Relaxed structures: BaTiO3

One point defect at a time was put into BaTiO3: Ti vacancy; Ba vacancy. The perfect cell has 30 atoms. Its lattice was held, and the atoms relaxed.

BaTiO3 (Pm), relaxed in PBEsol (VASP):
{"group": "Pm", "cell": {"a": 3.968, "b": 3.968, "c": 4.069, "beta": 90.0}, "sites": [["Ba", "1a", 0, 0, 0.9516], ["O", "1a", 0.4999, 0, 0.4702], ["O", "1b", 0.4999, 0.5, 0.9828], ["O", "1b", 0.9999, 0.5, 0.4702], ["Ti", "1b", 0.5002, 0.5, 0.435]]}

A neutral Ti vacancy in BaTiO3 (Pm), 30-atom cell, spin-polarized, relaxed in PBEsol (VASP):
29
Lattice="-3.9678 3.9678 4.0689 -3.9678 -3.9678 4.0689 3.9678 0 8.1378" pbc="T T T"
O -2.027 -0.005 2.124
Ti -2.012 1.984 2.136
Ti -1.988 -1.984 2.184
O -1.932 -1.984 3.97
Ba 0 0 4.221
O -2.01 1.984 4.223
Ba -3.886 -3.892 4.294
Ba -3.886 -0.076 4.294
O -5.995 0.005 6.193
O -3.965 1.984 6.201
O -4.159 -1.984 6.286
O 2.027 0.005 6.316
O -1.983 0.134 6.254
Ti -1.984 1.984 6.257
O -0.002 1.984 6.307
Ba -0.082 -0.076 8.216
Ba -3.968 0 8.29
O -1.958 1.984 8.283
O -2.035 -1.984 8.539
Ti -1.98 -1.984 10.326
O 0 -1.984 10.323
O -5.951 -0.134 10.323
O -3.777 1.984 10.291
O 0 1.984 10.322
O -1.941 -0.005 10.385
Ti -1.957 1.984 10.377
Ba -4.05 0.076 12.285
O -1.94 1.984 12.307
O -2.027 -1.984 12.409

A neutral Ba vacancy in BaTiO3 (Pm), 30-atom cell, spin-polarized, relaxed in PBEsol (VASP):
29
Lattice="-3.9678 3.9678 4.0689 -3.9678 -3.9678 4.0689 3.9678 0 8.1378" pbc="T T T"
O -2.012 0 2.208
Ti -2.032 -1.996 2.321
Ti -2.032 1.996 2.321
O -1.951 -1.958 4.154
Ba 0.006 0 4.221
O -1.951 1.958 4.154
Ba -3.986 0 4.268
O 0.045 -1.983 6.213
O -5.918 0 6.215
O -1.974 0 6.194
O 1.972 0 6.205
O 0.045 1.983 6.213
O -3.957 -1.956 6.26
Ti -2.055 -2.012 6.306
O -3.957 1.956 6.26
Ti -2.055 2.012 6.306
O -1.965 -1.982 8.161
O -1.965 1.982 8.161
Ba -3.979 0 8.346
Ba 0.007 0 8.306
O 0.014 -1.949 10.276
O -5.911 0 10.308
O -1.961 0 10.305
O 0.014 1.949 10.276
Ti -1.97 -2.017 10.495
Ti -1.97 2.017 10.495
O -2.013 -1.954 12.299
O -2.013 1.954 12.299
Ba -3.989 0 12.417
